Relaxed structures: BaCeI4

One point defect at a time was put into BaCeI4: Ba vacancy; Ce-on-Ba antisite. The perfect cell has 24 atoms. Its lattice was held, and the atoms relaxed.

BaCeI4 (C2/c), spin-polarized, relaxed in PBEsol (GPAW) (doubtful):
{"group": "C2/c", "cell": {"a": 10.202, "b": 14.867, "c": 7.3, "beta": 122.13}, "sites": [["Ba", "4e", 0, 0.1342, 0.75], ["Ce", "4e", 0, 0.4992, 0.75], ["I", "8f", 0.1146, 0.3264, 0.0859], ["I", "8f", 0.2051, 0.0642, 0.2838]]}

BaCeI4 (C2/c), spin-polarized, relaxed in r2SCAN (our DFT code) (doubtful):
{"group": "C2/c", "cell": {"a": 10.531, "b": 15.268, "c": 7.619, "beta": 123.18}, "sites": [["Ba", "4e", 0, 0.1352, 0.75], ["Ce", "4e", 0, 0.4993, 0.25], ["I", "8f", 0.1163, 0.3253, 0.0839], ["I", "8f", 0.2013, 0.0619, 0.2739]]}

A neutral Ba vacancy in BaCeI4 (C2/c), 24-atom cell, spin-polarized, relaxed in PBEsol (GPAW):
23
Lattice="1.2314 -7.4336 6.1795 1.2314 7.4336 6.1795 -10.2021 0 0.022" pbc="T T T"
I -2.919 -0.949 1.337
Ce -6.068 -0.031 1.559
I -9.218 -0.949 1.781
I -7.88 2.549 2.56
I -6.273 -2.54 3.59
I -4.92 0.979 4.404
Ba -7.87 5.448 4.626
Ba -3.035 -1.985 4.67
Ce -7.973 0.003 4.672
I -0.962 0.921 4.828
I 0.331 -2.551 5.643
I -4.633 4.893 5.706
I -3.026 -4.884 6.736
I -8.163 2.536 6.654
I -6.863 -0.973 7.512
Ba 0.264 -5.418 7.727
Ce 0.264 0.04 7.727
I -2.811 -0.973 7.964
I -1.511 2.536 8.823
I 0.197 -2.551 9.811
I 1.49 0.921 10.626
Ce -1.701 0.003 10.805
I -4.754 0.979 11.072

A neutral Ce-on-Ba antisite in BaCeI4 (C2/c), 24-atom cell, spin-polarized, relaxed in PBEsol (GPAW):
24
Lattice="1.2314 -7.4336 6.1795 1.2314 7.4336 6.1795 -10.2021 0 0.022" pbc="T T T"
I -2.936 -0.927 1.316
Ce -6.068 -0.004 1.559
I -9.201 -0.927 1.801
I -7.845 2.596 2.619
I -6.174 -2.657 3.551
I -4.804 0.947 4.537
Ba -2.864 -2.007 4.591
Ce -7.932 0.021 4.694
Ba -8.041 5.427 4.706
I -0.865 0.983 4.847
I 0.44 -2.562 5.667
I -4.732 4.777 5.746
I -3.061 -4.837 6.678
I -7.983 2.566 6.85
I -6.751 -0.903 7.595
Ba 0.264 -5.423 7.727
Ce 0.264 0.011 7.727
Ce -4.837 1.867 7.738
I -2.923 -0.903 7.881
I -1.692 2.566 8.627
I 0.087 -2.562 9.787
I 1.393 0.983 10.608
Ce -1.742 0.021 10.782
I -4.87 0.947 10.939
